Relaxed structures: Ta2TiC3

In Ta2TiC3, one Ti atom in 5 was replaced by Mn, Zr or Nb. All runs used one cell of 30 atoms, in which the atoms and the lattice relaxed.

Mn substituting for Ti in Ta2TiC3 (I4/mmm), 1 in 5, spin-polarized, relaxed in PBEsol (VASP):
{"group": "I4/m", "cell": {"a": 6.948, "c": 13.158}, "sites": [["C", "2b", 0, 0, 0.5], ["C", "4e", 0, 0, 0.163], ["C", "8h", 0.0993, 0.7044, 0], ["C", "16i", 0.0999, 0.7001, 0.3351], ["Mn", "2a", 0, 0, 0], ["Ta", "4e", 0, 0, 0.3391], ["Ta", "16i", 0.0998, 0.7003, 0.1631], ["Ti", "8h", 0.1065, 0.6971, 0.5]]}

Zr substituting for Ti in Ta2TiC3 (I4/mmm), 1 in 5, relaxed in PBEsol (VASP):
{"group": "I4/m", "cell": {"a": 6.993, "c": 13.27}, "sites": [["C", "2b", 0, 0, 0.5], ["C", "4e", 0, 0, 0.1698], ["C", "8h", 0.1022, 0.6919, 0], ["C", "16i", 0.1004, 0.7002, 0.3348], ["Ta", "4e", 0, 0, 0.3371], ["Ta", "16i", 0.101, 0.698, 0.1639], ["Ti", "8h", 0.099, 0.702, 0.5], ["Zr", "2a", 0, 0, 0]]}

Nb substituting for Ti in Ta2TiC3 (I4/mmm), 1 in 5, relaxed in PBEsol (VASP):
{"group": "I4/m", "cell": {"a": 6.972, "c": 13.235}, "sites": [["C", "2b", 0, 0, 0.5], ["C", "4e", 0, 0, 0.1676], ["C", "8h", 0.1013, 0.6968, 0], ["C", "16i", 0.1003, 0.6997, 0.3346], ["Nb", "2a", 0, 0, 0], ["Ta", "4e", 0, 0, 0.3367], ["Ta", "16i", 0.1005, 0.6992, 0.1633], ["Ti", "8h", 0.0982, 0.7008, 0.5]]}
